Computed properties of CaSF6 (C2)

This crystal was modelled from BaSF6 (C2) by replacing Ba by Ca.

Method
Structure relaxed by PBEsol in our DFT code. Also run on that structure: the hybrid HSE06 (VASP) and the hybrid HISS+SOC (our DFT code).

Computing times, on virtual CPUs of a shared Intel Xeon server
Method | k-points | One run
PBEsol (our DFT code) | 6×6×5 | 48 s on 1 CPU
LMBJ (VASP) | 6×6×5 | not given
HSE06 (VASP) | 3×3×3 | not given
HISS+SOC (our DFT code) | 3×3×3 | 4.9 min on 1 CPU
HSE06+BSE (VASP) | 6×6×5 | not given
One run is the wall time to compute the 8-atom cell from scratch, at fixed geometry with those k-points, plus any analysis of its bands, orbitals and charges, which differs between methods. The time of a method with +BSE in its name includes its semilocal bands and screening, but not the run whose gap it borrows.

The cell's proportions changed by 25% as it relaxed. A machine-learned potential finds that this structure, once disturbed, distorts and gains at least 10 meV per atom. Relaxed with PBEsol (GPAW) in place of PBEsol (our DFT code), this cell has proportions that differ by 3%, so its geometry is uncertain. The formation energy's elemental references include the S8 molecule. HISS is a doubly range-separated hybrid on PBE, with exact exchange only at middle range.

Structure
The crystal is monoclinic (C2). Its primitive cell in JSON:
{"lattice_angstrom": [[2.9468, -3.1496, -0.1599], [2.9468, 3.1496, -0.1599], [-2.2236, 0.0, 6.2455]], "species": ["F", "F", "F", "F", "F", "F", "S", "Ca"], "fractional": [[0.6487, 0.3798, 0.6846], [0.6202, 0.3513, 0.3154], [0.4826, 0.912, 0.9005], [0.088, 0.5174, 0.0995], [0.1885, 0.1845, 0.4103], [0.8155, 0.8115, 0.5897], [0.473, 0.527, 0.5], [0.0299, 0.9701, 0.0]]}

Properties
Property | Method and value
Band gap (eV) | PBEsol gives 4.47, HSE06 gives 6.53, HISS+SOC gives 7.66
Formation energy (eV/atom) | PBEsol gives −2.428
Volume per atom (Å³) | PBEsol gives 14.21
Mean static permittivity | PBEsol gives 8.2

In PBEsol the gap is indirect; the valence edge is mainly F p; the conduction edge is mainly S p and F p. In GPAW, PBEsol gives a volume per atom of 13.87 Å³. Local-orbital PBEsol in the program SIESTA has no result, as it relaxes the parent to another structure. r2SCAN in our DFT code has no result, as it relaxes the parent to another structure. Excitons were added by the Bethe-Salpeter equation (HSE06+BSE, in VASP), on PBEsol bands moved rigidly to the gap of HSE06. In tests, such excitons' binding energies lay up to 35% above those of published calculations. The ions are held still. In a polar crystal their screening weakens the real binding, at times severalfold if it is well under 1 eV. The equation's k-mesh and limited bands can put its refractive index 5% off, or 10% near the absorption edge. HSE06's gap is often 1 to 3 eV too narrow in a wide-gap crystal, and about 1 eV in a thin film, which puts the excitons too low by as much, and an index up to 15% too high. In HSE06+BSE, the lowest direct exciton's binding energy is 2.36 eV, the lowest bright exciton's energy is 4.42 eV and the mean refractive index at 589 nm is 1.60. The binding energy counts from the smallest direct gap, and that exciton is dark or weak. The cohesive energies that follow leave out zero-point motion and spin-orbit coupling. Auxiliary-field quantum Monte Carlo (AFQMC, in our DFT code with VASP) gives a cohesive energy of 3.72 ± 0.09 eV/atom at the PBEsol geometry, while PBEsol gives 4.12, r2SCAN gives 3.80, Hartree-Fock gives 2.22 and the RPA on Hartree-Fock's orbitals gives 3.42.

Stability
At 0 K, PBEsol finds it unstable against strain.